Ta2VPd9 (P-3m1)

This crystal was derived from VPd3 (Pm-3m) by replacing 66.7% of the V by Ta in an ordered pattern.

Our DFT code relaxed the cell in r2SCAN, with our DFT code's soft PAW datasets, plane waves to 500 eV, Gaussian smearing of 0.1 eV. A copy was also relaxed with the hybrid HSE06 (our DFT code), PBEsol (our DFT code) and the machine-learned potential SevenNet-0.

Computing times, on virtual CPUs of a shared AMD EPYC server
Method | k-points | One run
r2SCAN (our DFT code) | 7×7×5 | 2.8 min on 1 CPU
PBEsol (our DFT code) | 7×7×5 | 92 s on 1 CPU
MVS (VASP) | 7×7×5 | not given
HSE06 (our DFT code) | 7×7×5 | 1.8 min on 16 CPUs
SevenNet-0 | n/a | under 1 s on 1 CPU
PBEsol+DMFT (w2dynamics) | 8×8×6 | not given
One run is the wall time to compute the 12-atom cell from scratch, at fixed geometry with those k-points, plus any analysis of its bands, orbitals and charges, which differs between methods. DMFT's k-points and times are for primitive cells, which can have fewer atoms, and one run covers its bands and all the iterations of its loop.

HSE06 tends to make a metal's bands too wide and its moments too large, so a GGA is often nearer to measurement. The density of states is a broadened average over interpolated bands, and can be 20% or more from the value at the Fermi level itself. Bulk Ta2VPd9 was computed with parallel spins. At its relaxed geometry under PBEsol, the lower of two antiparallel starts ends within 15 meV per magnetic atom, so the true order is left open.

The crystal is trigonal, P-3m1 (No. 164), with a = 5.556 Å, c = 6.777 Å. Its sites are V 1a (0, 0, 0); Ta 2d (2/3, 1/3, 0.333); Pd 3e (0, 1/2, 0), 6i (0.1685, 0.3370, 0.336).

Property | r2SCAN | HSE06 | PBEsol | SevenNet-0
Formation energy (eV/atom) | −0.379 | −0.544 | −0.370 | −0.409
Spin moment per atom (μB) | 0.25 | 0.26 | 0.25 | n/a
Volume per atom (Å³) | 15.10 | 15.07 | 14.78 | 15.40
Bulk modulus (GPa) | n/a | n/a | 222 | 184
Density of states within 0.4 eV of E_F (states/eV per atom) | 0.72 | 0.53 | 0.89 | n/a
Shear modulus (GPa) | n/a | n/a | 94 | 49
Debye temperature from elasticity (K) | n/a | n/a | 367 | 269

It has no band gap in r2SCAN, and the states at the Fermi level are mainly Ta d, V d and Pd d. It has none in HSE06 either. Dynamical mean-field theory (PBEsol+DMFT in w2dynamics; U = 5.1 eV and J = 0.7 eV on Pd d; U = 4.9 eV and J = 0.64 eV on V d) describes the paramagnet at 600 K. Such results depend on U and J. The paramagnet is a metal whose carriers scatter strongly off the large moments of V, so no mass enhancement is given. It has unscreened d moments of up to 3.2 μB.

At 0 K, r2SCAN finds no imaginary vibration at the zone centre. Its r2SCAN energy of mixing from VPd3 and TaPd3 in the Pm-3m structure is −91 meV/atom.